Relaxed structures: HfWSi

In HfWSi, one Si atom in 8 was replaced by Al, Ga or Ge. All runs used one cell of 24 atoms, in which the atoms and the lattice relaxed.

HfWSi (Pnma), relaxed in HSE06:
{"group": "Pnma", "cell": {"a": 6.901, "b": 3.504, "c": 8.15}, "sites": [["Hf", "4c", 0.0422, 0.25, 0.1666], ["Si", "4c", 0.2434, 0.75, 0.3598], ["W", "4c", 0.1332, 0.25, 0.56]]}

Al substituting for Si in HfWSi (Pnma), 1 in 8, relaxed in r2SCAN:
24
Lattice="0 -6.9889 0 6.9382 -3.4944 0.0068 0.008 3.4944 8.2005" pbc="T T T"
W 4.371 -6.115 0.469
W 4.379 -2.621 0.502
Si 1.786 -6.115 1.149
Si 1.766 -2.621 1.15
Hf 6.656 -7.875 1.351
Hf 6.656 -4.355 1.351
Hf 3.152 -4.35 2.734
Hf 3.152 -0.892 2.734
Al 5.241 -6.115 2.959
Si 5.253 -2.621 2.966
W 0.935 -2.621 3.616
W 0.931 0.874 3.603
W 6.045 -7.887 4.629
W 6.045 -4.343 4.629
Si 1.707 -4.37 5.253
Si 1.707 -0.871 5.253
Hf 3.768 -6.115 5.487
Hf 3.772 -2.621 5.474
Hf 0.302 -2.621 6.826
Hf 0.293 0.874 6.823
Si 5.168 -4.374 7.062
Si 5.168 -0.868 7.062
W 2.552 -4.373 7.703
W 2.552 -0.869 7.703

Al substituting for Si in HfWSi (Pnma), 1 in 8, relaxed in PBEsol:
24
Lattice="0 -6.943 0 6.9111 -3.4715 0.0074 0.0088 3.4715 8.1701" pbc="T T T"
W 4.353 -6.075 0.471
W 4.361 -2.604 0.505
Si 1.778 -6.075 1.147
Si 1.756 -2.604 1.148
Hf 6.63 -7.824 1.344
Hf 6.63 -4.326 1.344
Hf 3.137 -4.32 2.726
Hf 3.137 -0.887 2.726
Al 5.217 -6.075 2.946
Si 5.23 -2.604 2.952
W 0.929 -2.604 3.6
W 0.925 0.868 3.587
W 6.024 -7.835 4.615
W 6.024 -4.315 4.615
Si 1.703 -4.342 5.235
Si 1.703 -0.866 5.235
Hf 3.755 -6.075 5.466
Hf 3.76 -2.604 5.452
Hf 0.303 -2.604 6.803
Hf 0.294 0.868 6.801
Si 5.151 -4.345 7.035
Si 5.151 -0.862 7.035
W 2.545 -4.344 7.671
W 2.545 -0.863 7.671

Al substituting for Si in HfWSi (Pnma), 1 in 8, relaxed in HSE06:
24
Lattice="0 -6.9834 0 6.9402 -3.4917 0.0064 0.0076 3.4917 8.1968" pbc="T T T"
W 4.37 -6.11 0.465
W 4.38 -2.619 0.498
Si 1.79 -6.11 1.149
Si 1.77 -2.619 1.151
Hf 6.657 -7.869 1.349
Hf 6.657 -4.352 1.349
Hf 3.152 -4.347 2.734
Hf 3.152 -0.891 2.734
Al 5.246 -6.11 2.957
Si 5.259 -2.619 2.965
W 0.935 -2.619 3.617
W 0.93 0.873 3.604
W 6.047 -7.88 4.624
W 6.047 -4.341 4.624
Si 1.704 -4.367 5.25
Si 1.704 -0.87 5.25
Hf 3.769 -6.11 5.483
Hf 3.774 -2.619 5.47
Hf 0.302 -2.619 6.823
Hf 0.293 0.873 6.819
Si 5.166 -4.37 7.059
Si 5.166 -0.867 7.059
W 2.553 -4.369 7.702
W 2.553 -0.868 7.702

Ga substituting for Si in HfWSi (Pnma), 1 in 8, relaxed in r2SCAN:
24
Lattice="0 -6.995 0 6.9235 -3.4975 0.0099 0.0117 3.4975 8.1925" pbc="T T T"
W 4.364 -6.121 0.467
W 4.379 -2.623 0.504
Si 1.781 -6.121 1.152
Si 1.768 -2.623 1.151
Hf 6.638 -7.877 1.357
Hf 6.638 -4.364 1.357
Hf 3.153 -4.358 2.737
Hf 3.153 -0.889 2.737
Ga 5.221 -6.121 2.953
Si 5.241 -2.623 2.961
W 0.935 -2.623 3.614
W 0.926 0.874 3.604
W 6.031 -7.895 4.621
W 6.031 -4.346 4.621
Si 1.705 -4.373 5.247
Si 1.705 -0.873 5.247
Hf 3.762 -6.121 5.486
Hf 3.769 -2.623 5.468
Hf 0.304 -2.623 6.818
Hf 0.298 0.874 6.823
Si 5.16 -4.376 7.054
Si 5.16 -0.87 7.054
W 2.55 -4.374 7.697
W 2.55 -0.872 7.697

Ga substituting for Si in HfWSi (Pnma), 1 in 8, relaxed in PBEsol:
24
Lattice="0 -6.9482 0 6.8965 -3.4741 0.0103 0.0122 3.4741 8.1617" pbc="T T T"
W 4.347 -6.08 0.471
W 4.36 -2.606 0.507
Si 1.758 -2.606 1.149
Si 1.772 -6.08 1.15
Hf 6.611 -7.824 1.351
Hf 6.611 -4.335 1.351
Hf 3.14 -4.328 2.727
Hf 3.14 -0.883 2.727
Ga 5.198 -6.08 2.941
Si 5.217 -2.606 2.947
W 0.928 -2.606 3.596
W 0.921 0.869 3.587
W 6.01 -7.842 4.606
W 6.01 -4.317 4.606
Si 1.701 -4.344 5.229
Si 1.701 -0.867 5.229
Hf 3.755 -2.606 5.446
Hf 3.749 -6.08 5.463
Hf 0.305 -2.606 6.795
Hf 0.298 0.869 6.801
Si 5.143 -4.347 7.026
Si 5.143 -0.864 7.026
W 2.543 -4.345 7.665
W 2.543 -0.866 7.665

Ga substituting for Si in HfWSi (Pnma), 1 in 8, relaxed in HSE06:
24
Lattice="0 -6.9895 0 6.9271 -3.4948 0.01 0.0118 3.4948 8.1908" pbc="T T T"
W 4.364 -6.116 0.463
W 4.379 -2.621 0.502
Si 1.786 -6.116 1.152
Si 1.772 -2.621 1.152
Hf 6.64 -7.871 1.355
Hf 6.64 -4.36 1.355
Hf 3.153 -4.354 2.738
Hf 3.153 -0.889 2.738
Ga 5.227 -6.116 2.952
Si 5.247 -2.621 2.961
W 0.935 -2.621 3.616
W 0.926 0.874 3.606
W 6.036 -7.889 4.619
W 6.036 -4.342 4.619
Si 1.704 -4.37 5.246
Si 1.704 -0.872 5.246
Hf 3.765 -6.116 5.485
Hf 3.772 -2.621 5.467
Hf 0.306 -2.621 6.817
Hf 0.298 0.874 6.821
Si 5.16 -4.373 7.053
Si 5.16 -0.869 7.053
W 2.552 -4.371 7.698
W 2.552 -0.871 7.698

Ge substituting for Si in HfWSi (Pnma), 1 in 8, relaxed in r2SCAN:
24
Lattice="0 -7.0208 0 6.9095 -3.5104 0.0059 0.007 3.5104 8.1714" pbc="T T T"
W 4.364 -6.143 0.471
W 4.377 -2.633 0.497
Si 1.763 -2.633 1.143
Si 1.777 -6.143 1.15
Hf 6.629 -7.909 1.355
Hf 6.629 -4.378 1.355
Hf 3.146 -4.371 2.726
Hf 3.146 -0.894 2.726
Ge 5.208 -6.143 2.943
Si 5.227 -2.633 2.942
W 0.934 -2.633 3.6
W 0.927 0.878 3.597
W 6.005 -7.922 4.597
W 6.005 -4.364 4.597
Si 1.694 -4.388 5.236
Si 1.694 -0.878 5.236
Hf 3.745 -6.143 5.47
Hf 3.754 -2.633 5.452
Hf 0.298 -2.633 6.805
Hf 0.296 0.878 6.813
Si 5.148 -4.39 7.029
Si 5.148 -0.876 7.029
W 2.541 -4.388 7.679
W 2.541 -0.878 7.679

Ge substituting for Si in HfWSi (Pnma), 1 in 8, relaxed in PBEsol:
24
Lattice="0 -6.9669 0 6.887 -3.4835 0.0058 0.0068 3.4835 8.1435" pbc="T T T"
W 4.347 -6.096 0.474
W 4.359 -2.613 0.498
Si 1.768 -6.096 1.148
Si 1.756 -2.613 1.141
Hf 6.607 -7.847 1.348
Hf 6.607 -4.345 1.348
Hf 3.137 -4.338 2.719
Hf 3.137 -0.887 2.719
Ge 5.19 -6.096 2.93
Si 5.208 -2.613 2.93
W 0.929 -2.613 3.584
W 0.922 0.871 3.581
W 5.989 -7.86 4.584
W 5.989 -4.332 4.584
Si 1.69 -4.354 5.22
Si 1.69 -0.871 5.22
Hf 3.734 -6.096 5.447
Hf 3.741 -2.613 5.431
Hf 0.296 -2.613 6.785
Hf 0.295 0.871 6.793
Si 5.133 -4.356 7.003
Si 5.133 -0.869 7.003
W 2.535 -4.354 7.65
W 2.535 -0.871 7.65

Ge substituting for Si in HfWSi (Pnma), 1 in 8, relaxed in HSE06:
24
Lattice="0 -7.0202 0 6.9086 -3.5101 0.0056 0.0066 3.5101 8.1654" pbc="T T T"
W 4.364 -6.143 0.468
W 4.376 -2.633 0.493
Si 1.779 -6.143 1.149
Si 1.766 -2.633 1.142
Hf 6.626 -7.907 1.354
Hf 6.626 -4.378 1.354
Hf 3.144 -4.372 2.725
Hf 3.144 -0.894 2.725
Ge 5.211 -6.143 2.94
Si 5.229 -2.633 2.94
W 0.934 -2.633 3.6
W 0.926 0.878 3.597
W 6.004 -7.921 4.591
W 6.004 -4.364 4.591
Si 1.691 -4.387 5.232
Si 1.691 -0.878 5.232
Hf 3.756 -2.633 5.448
Hf 3.747 -6.143 5.464
Hf 0.3 -2.633 6.8
Hf 0.297 0.878 6.807
Si 5.144 -4.39 7.024
Si 5.144 -0.876 7.024
W 2.541 -4.387 7.676
W 2.541 -0.878 7.676
